Relaxed structures: Mn2Fe5Co

The amount of Zn in Mn2Fe5Co was varied, by putting it in place of one Mn atom (next to 6 Fe and 6 Mn) in cells of 32 and 16 atoms. In each cell the atoms and the lattice relaxed.

Mn2Fe5Co (P3m1), relaxed in HSE06 (doubtful: the cells may be in different spin or electronic states, so their differences needn't come from the stated change):
{"group": "P3m1", "cell": {"a": 2.423, "c": 15.416}, "sites": [["Co", "1b", "1/3", "2/3", 0.8747], ["Fe", "1b", "1/3", "2/3", 0.1248], ["Fe", "1b", "1/3", "2/3", 0.3752], ["Fe", "1b", "1/3", "2/3", 0.6224], ["Fe", "1c", "2/3", "1/3", 0.2502], ["Fe", "1c", "2/3", "1/3", 0.7491], ["Mn", "1c", "2/3", "1/3", 0.004], ["Mn", "1c", "2/3", "1/3", 0.4996]]}

Zn substituting for Mn (next to 6 Fe and 6 Mn) in Mn2Fe5Co (P3m1), 12.5% Zn, spin-polarized, relaxed in r2SCAN (doubtful: the cells may be in different spin or electronic states, so their differences needn't come from the stated change):
{"group": "P3m1", "cell": {"a": 5.192, "c": 17.233}, "sites": [["Co", "1b", "1/3", "2/3", 0.8753], ["Co", "3d", 0.3329, 0.1664, 0.8746], ["Fe", "1a", 0, 0, 0.2491], ["Fe", "1a", 0, 0, 0.754], ["Fe", "1b", "1/3", "2/3", 0.1211], ["Fe", "1b", "1/3", "2/3", 0.3726], ["Fe", "1b", "1/3", "2/3", 0.6328], ["Fe", "3d", 0.3329, 0.1665, 0.1218], ["Fe", "3d", 0.3346, 0.1673, 0.3757], ["Fe", "3d", 0.3359, 0.168, 0.6286], ["Fe", "3d", 0.5004, 0.0007, 0.2483], ["Fe", "3d", 0.5011, 0.0021, 0.7559], ["Mn", "1a", 0, 0, 0.9934], ["Mn", "3d", 0.0042, 0.5021, 0.502], ["Mn", "3d", 0.5002, 0.0003, 0.9931], ["Zn", "1a", 0, 0, 0.5021]]}

Zn substituting for Mn (next to 6 Fe and 6 Mn) in Mn2Fe5Co (P3m1), 12.5% Zn, spin-polarized, relaxed in PBEsol (doubtful):
{"group": "P3m1", "cell": {"a": 4.89, "c": 15.631}, "sites": [["Co", "1b", "1/3", "2/3", 0.8766], ["Co", "3d", 0.3344, 0.1672, 0.8766], ["Fe", "1a", 0, 0, 0.2479], ["Fe", "1a", 0, 0, 0.7507], ["Fe", "1b", "1/3", "2/3", 0.1245], ["Fe", "1b", "1/3", "2/3", 0.3758], ["Fe", "1b", "1/3", "2/3", 0.6233], ["Fe", "3d", 0.336, 0.168, 0.124], ["Fe", "3d", 0.3387, 0.1694, 0.3703], ["Fe", "3d", 0.3388, 0.1694, 0.6297], ["Fe", "3d", 0.5009, 0.0018, 0.7506], ["Fe", "3d", 0.5009, 0.0018, 0.2484], ["Mn", "1a", 0, 0, 0.0011], ["Mn", "3d", 0.5007, 0.0014, 0.0009], ["Mn", "3d", 0.505, 0.01, 0.4997], ["Zn", "1a", 0, 0, 0.4999]]}

Zn substituting for Mn (next to 6 Fe and 6 Mn) in Mn2Fe5Co (P3m1), 25% Zn, spin-polarized, relaxed in r2SCAN (doubtful: the cells may be in different spin or electronic states, so their differences needn't come from the stated change):
16
Lattice="2.6011 0 0 -1.3005 2.2526 0 0 0 34.2949" pbc="T T T"
Fe 0 1.502 2.128
Fe 1.301 0.751 4.304
Fe 0 1.502 6.475
Zn 1.301 0.751 8.654
Fe 0 1.502 10.843
Fe 1.301 0.751 12.967
Co 0 1.502 14.884
Mn 1.301 0.751 16.959
Fe 0 1.502 19.177
Fe 1.301 0.751 21.371
Fe 0 1.502 23.556
Mn 1.301 0.751 25.742
Fe 0 1.502 27.935
Fe 1.301 0.751 30.111
Co 0 1.502 32.178
Mn 1.301 0.751 34.222

Zn substituting for Mn (next to 6 Fe and 6 Mn) in Mn2Fe5Co (P3m1), 25% Zn, spin-polarized, relaxed in PBEsol (doubtful: the cells may be in different spin or electronic states, so their differences needn't come from the stated change):
16
Lattice="2.4453 0 0 -1.2226 2.1177 0 0 0 31.2596" pbc="T T T"
Fe 0 1.412 1.84
Fe 1.223 0.706 3.773
Fe 0 1.412 5.65
Zn 1.223 0.706 7.807
Fe 0 1.412 9.97
Fe 1.223 0.706 11.845
Co 0 1.412 13.802
Mn 1.223 0.706 15.751
Fe 0 1.412 17.663
Fe 1.223 0.706 19.59
Fe 0 1.412 21.509
Mn 1.223 0.706 23.44
Fe 0 1.412 25.376
Fe 1.223 0.706 27.28
Co 0 1.412 29.236
Mn 1.223 0.706 31.176

Zn substituting for Mn (next to 6 Fe and 6 Mn) in Mn2Fe5Co (P3m1), 25% Zn, spin-polarized, relaxed in HSE06 (doubtful: the cells may be in different spin or electronic states, so their differences needn't come from the stated change):
16
Lattice="2.6666 0 0 -1.3333 2.3093 0 0 0 35.1574" pbc="T T T"
Fe 0 1.54 2.211
Fe 1.333 0.77 4.448
Fe 0 1.54 6.664
Zn 1.333 0.77 8.886
Fe 0 1.54 11.14
Fe 1.333 0.77 13.298
Co 0 1.54 15.212
Mn 1.333 0.77 17.373
Fe 0 1.54 19.659
Fe 1.333 0.77 21.89
Fe 0 1.54 24.124
Mn 1.333 0.77 26.352
Fe 0 1.54 28.593
Fe 1.333 0.77 30.847
Co 0 1.54 33.031
Mn 1.333 0.77 35.107
